Relaxed structures: La4YAu5

Films of La4YAu5 with (110) faces were cut to different thicknesses. Each has the bulk's composition, and bare surfaces. The in-plane lattice was held at the bulk's, and all atoms relaxed.

The (110) surface of La4YAu5 (P4/mmm), 5.2 Å film, relaxed in r2SCAN:
20
Lattice="18.7756 0 0 0 5.2668 0 0 0 15.5922" pbc="T T F"
La 3.709 2.633 6.391
La 7.492 2.633 6.376
La 11.283 2.633 6.376
La 15.067 2.633 6.391
Y 0 2.633 6.569
Au 1.78 0 6.807
Au 5.602 0 6.828
Au 9.388 0 6.835
Au 13.173 0 6.828
Au 16.996 0 6.807
Au 1.78 2.633 8.785
Au 5.602 2.633 8.765
Au 9.388 2.633 8.758
Au 13.173 2.633 8.765
Au 16.996 2.633 8.785
Y 0 0 9.023
La 3.709 0 9.202
La 7.492 0 9.217
La 11.283 0 9.217
La 15.067 0 9.202

The (110) surface of La4YAu5 (P4/mmm), 5.2 Å film, relaxed in PBEsol:
20
Lattice="18.5909 0 0 0 5.1843 0 0 0 15.5922" pbc="T T F"
La 3.676 2.592 6.389
La 7.42 2.592 6.374
La 11.171 2.592 6.374
La 14.915 2.592 6.389
Y 0 2.592 6.558
Au 1.774 0 6.836
Au 16.817 0 6.836
Au 5.549 0 6.857
Au 9.295 0 6.866
Au 13.042 0 6.857
Au 5.549 2.592 8.735
Au 9.295 2.592 8.727
Au 13.042 2.592 8.735
Au 1.774 2.592 8.756
Au 16.817 2.592 8.756
Y 0 0 9.034
La 3.676 0 9.203
La 7.42 0 9.218
La 11.171 0 9.218
La 14.915 0 9.203

The (110) surface of La4YAu5 (P4/mmm), 7.8 Å film, relaxed in r2SCAN:
30
Lattice="18.7756 0 0 0 5.2668 0 0 0 18.1843" pbc="T T F"
La 3.677 2.633 6.436
La 7.479 2.633 6.4
La 11.297 2.633 6.4
La 15.099 2.633 6.436
Y 0 2.633 6.616
Au 1.696 0 6.718
Au 5.565 0 6.665
Au 9.388 0 6.669
Au 13.21 0 6.665
Au 17.079 0 6.718
Y 0 0 9.092
La 3.683 0 9.092
La 7.494 0 9.092
La 11.282 0 9.092
La 15.093 0 9.092
Au 1.726 2.633 9.092
Au 5.74 2.633 9.092
Au 9.388 2.633 9.092
Au 13.035 2.633 9.092
Au 17.05 2.633 9.092
Au 1.696 0 11.467
Au 5.565 0 11.519
Au 9.388 0 11.515
Au 13.21 0 11.519
Au 17.079 0 11.467
Y 0 2.633 11.568
La 3.677 2.633 11.748
La 15.099 2.633 11.748
La 7.479 2.633 11.785
La 11.297 2.633 11.785

The (110) surface of La4YAu5 (P4/mmm), 7.8 Å film, relaxed in PBEsol:
30
Lattice="18.5909 0 0 0 5.1843 0 0 0 18.1843" pbc="T T F"
La 7.408 2.592 6.426
La 11.183 2.592 6.426
La 3.649 2.592 6.468
La 14.942 2.592 6.468
Y 0 2.592 6.613
Au 5.523 0 6.703
Au 9.295 0 6.712
Au 13.068 0 6.703
Au 1.692 0 6.751
Au 16.899 0 6.751
Y 0 0 9.092
La 3.65 0 9.092
La 7.419 0 9.092
La 11.172 0 9.092
La 14.941 0 9.092
Au 1.69 2.592 9.092
Au 5.63 2.592 9.092
Au 9.295 2.592 9.092
Au 12.96 2.592 9.092
Au 16.901 2.592 9.092
Au 1.692 0 11.434
Au 16.899 0 11.434
Au 5.523 0 11.482
Au 9.295 0 11.473
Au 13.068 0 11.482
Y 0 2.592 11.571
La 3.649 2.592 11.716
La 14.942 2.592 11.716
La 7.408 2.592 11.758
La 11.183 2.592 11.758
